Relaxed structures: KCrS2

Films of KCrS2 with (11-20) faces were cut to different thicknesses. Each has the bulk's composition, and bare surfaces. The in-plane lattice was held at the bulk's, and all atoms relaxed.

KCrS2 (R-3m), spin-polarized, relaxed in r2SCAN (VASP):
{"group": "R-3m", "cell": {"a": 3.648, "c": 21.252}, "sites": [["Cr", "3a", 0, 0, 0], ["K", "3b", 0, 0, 0.5], ["S", "6c", 0, 0, 0.274]]}

The (11-20) surface of KCrS2 (R-3m), 3.6 Å film, spin-polarized, relaxed in r2SCAN (VASP):
8
Lattice="7.3901 0.0117 0 -1.8108 6.0544 0 0 0 14.8046" pbc="T T F"
K 3.695 0.006 6.075
S 0.878 1.839 6.456
S 4.701 4.227 6.456
Cr -0.905 3.027 7.31
Cr 0 0 7.495
S 5.606 1.2 8.348
S -0.027 4.866 8.348
K 2.79 3.033 8.73

The (11-20) surface of KCrS2 (R-3m), 3.6 Å film, spin-polarized, relaxed in PBE (SIESTA):
8
Lattice="7.3912 -0.0009 0 -1.8215 6.09 0 0 0 14.8046" pbc="T T F"
K 3.696 0 6.079
S 0.879 1.851 6.462
S 4.691 4.238 6.462
Cr -0.911 3.045 7.315
Cr 0 0 7.49
S 5.602 1.193 8.343
S -0.032 4.896 8.343
K 2.785 3.045 8.726

The (11-20) surface of KCrS2 (R-3m), 5.4 Å film, spin-polarized, relaxed in r2SCAN (VASP):
12
Lattice="7.3901 0.0117 0 -1.8108 6.0544 0 0 0 16.6091" pbc="T T F"
K 3.695 0.006 5.925
S 0.691 1.588 6.476
S 4.888 4.478 6.476
Cr -0.905 3.027 7.109
Cr 0 0 8.305
S 5.407 1.383 8.305
K 2.79 3.033 8.305
S 0.173 4.683 8.305
Cr -0.905 3.027 9.5
S 0.691 1.588 10.133
S 4.888 4.478 10.133
K 3.695 0.006 10.684

The (11-20) surface of KCrS2 (R-3m), 5.4 Å film, spin-polarized, relaxed in PBE (SIESTA):
12
Lattice="7.3912 -0.0009 0 -1.8215 6.09 0 0 0 16.6091" pbc="T T F"
K 3.696 0 5.926
S 0.677 1.597 6.45
S 4.893 4.492 6.45
Cr -0.911 3.045 7.099
Cr 0 0 8.305
S 5.408 1.383 8.305
K 2.785 3.045 8.305
S 0.161 4.707 8.305
Cr -0.911 3.045 9.51
S 0.677 1.597 10.159
S 4.893 4.492 10.159
K 3.696 0 10.683

The (11-20) surface of KCrS2 (R-3m), 7.2 Å film, spin-polarized, relaxed in r2SCAN (VASP):
16
Lattice="7.3901 0.0117 0 -1.8108 6.0544 0 0 0 18.4137" pbc="T T F"
K 3.695 0.006 5.987
S 0.748 1.507 6.412
S 4.831 4.559 6.412
Cr -0.905 3.027 6.895
K 2.79 3.033 8.123
Cr 0 0 8.173
S 5.533 1.563 8.345
S 0.047 4.503 8.345
S 0.952 1.476 10.068
S 4.627 4.59 10.068
Cr -0.905 3.027 10.24
K 3.695 0.006 10.291
Cr 0 0 11.519
S 5.737 1.532 12.002
S -0.157 4.534 12.002
K 2.79 3.033 12.427

The (11-20) surface of KCrS2 (R-3m), 7.2 Å film, spin-polarized, relaxed in PBE (SIESTA):
16
Lattice="7.3912 -0.0009 0 -1.8215 6.09 0 0 0 18.4137" pbc="T T F"
K 3.696 0 5.985
S 0.713 1.511 6.39
S 4.856 4.578 6.39
Cr -0.911 3.045 6.905
K 2.785 3.045 8.091
Cr 0 0 8.174
S 5.531 1.549 8.343
S 0.039 4.54 8.343
S 0.949 1.495 10.071
S 4.62 4.594 10.071
Cr -0.911 3.045 10.239
K 3.696 0 10.323
Cr 0 0 11.508
S 5.767 1.533 12.023
S -0.197 4.556 12.023
K 2.785 3.045 12.429
